Relaxed structures: MnFe2Si

In MnFe2Si, one Fe atom in 16 was replaced by Mg, Pd or Bi. All runs used one cell of 32 atoms, in which the atoms and the lattice relaxed.

Mg substituting for Fe in MnFe2Si (Fm-3m), 1 in 16, spin-polarized, relaxed in PBEsol:
{"group": "F-43m", "cell": {"a": 11.109}, "sites": [["Fe", "4b", 0, 0, 0.5], ["Fe", "4c", 0.25, 0.25, 0.25], ["Fe", "4d", 0.25, 0.25, 0.75], ["Fe", "24f", 0, 0, 0.2514], ["Fe", "24g", 0.0008, 0.25, 0.25], ["Mg", "4a", 0, 0, 0], ["Mn", "16e", 0.1248, 0.1248, 0.6248], ["Mn", "16e", 0.127, 0.127, 0.127], ["Si", "16e", 0.1247, 0.1247, 0.3753], ["Si", "16e", 0.1301, 0.1301, 0.8699]]}

Pd substituting for Fe in MnFe2Si (Fm-3m), 1 in 16, spin-polarized, relaxed in PBEsol:
{"group": "F-43m", "cell": {"a": 11.108}, "sites": [["Fe", "4b", 0, 0, 0.5], ["Fe", "4c", 0.25, 0.25, 0.25], ["Fe", "4d", 0.25, 0.25, 0.75], ["Fe", "24f", 0, 0, 0.2514], ["Fe", "24g", 0.0006, 0.25, 0.75], ["Mn", "16e", 0.1248, 0.1248, 0.6248], ["Mn", "16e", 0.1292, 0.1292, 0.1292], ["Pd", "4a", 0, 0, 0], ["Si", "16e", 0.1241, 0.1241, 0.3759], ["Si", "16e", 0.1288, 0.1288, 0.8712]]}

Pd substituting for Fe in MnFe2Si (Fm-3m), 1 in 16, spin-polarized, relaxed in r2SCAN (doubtful):
{"group": "F-43m", "cell": {"a": 11.186}, "sites": [["Fe", "4b", 0, 0, 0.5], ["Fe", "4c", 0.25, 0.25, 0.25], ["Fe", "4d", 0.25, 0.25, 0.75], ["Fe", "24f", 0, 0, 0.2524], ["Fe", "24g", 0.0027, 0.25, 0.75], ["Mn", "16e", 0.1247, 0.1247, 0.6247], ["Mn", "16e", 0.1291, 0.1291, 0.1291], ["Pd", "4a", 0, 0, 0], ["Si", "16e", 0.1253, 0.1253, 0.3747], ["Si", "16e", 0.128, 0.128, 0.872]]}

Bi substituting for Fe in MnFe2Si (Fm-3m), 1 in 16, spin-polarized, relaxed in PBEsol:
{"group": "F-43m", "cell": {"a": 11.23}, "sites": [["Bi", "4a", 0, 0, 0], ["Fe", "4b", 0, 0, 0.5], ["Fe", "4c", 0.25, 0.25, 0.25], ["Fe", "4d", 0.25, 0.25, 0.75], ["Fe", "24f", 0, 0, 0.2517], ["Fe", "24g", 0.0007, 0.25, 0.75], ["Mn", "16e", 0.1233, 0.1233, 0.6233], ["Mn", "16e", 0.1314, 0.1314, 0.1314], ["Si", "16e", 0.1241, 0.1241, 0.3759], ["Si", "16e", 0.1373, 0.1373, 0.8627]]}
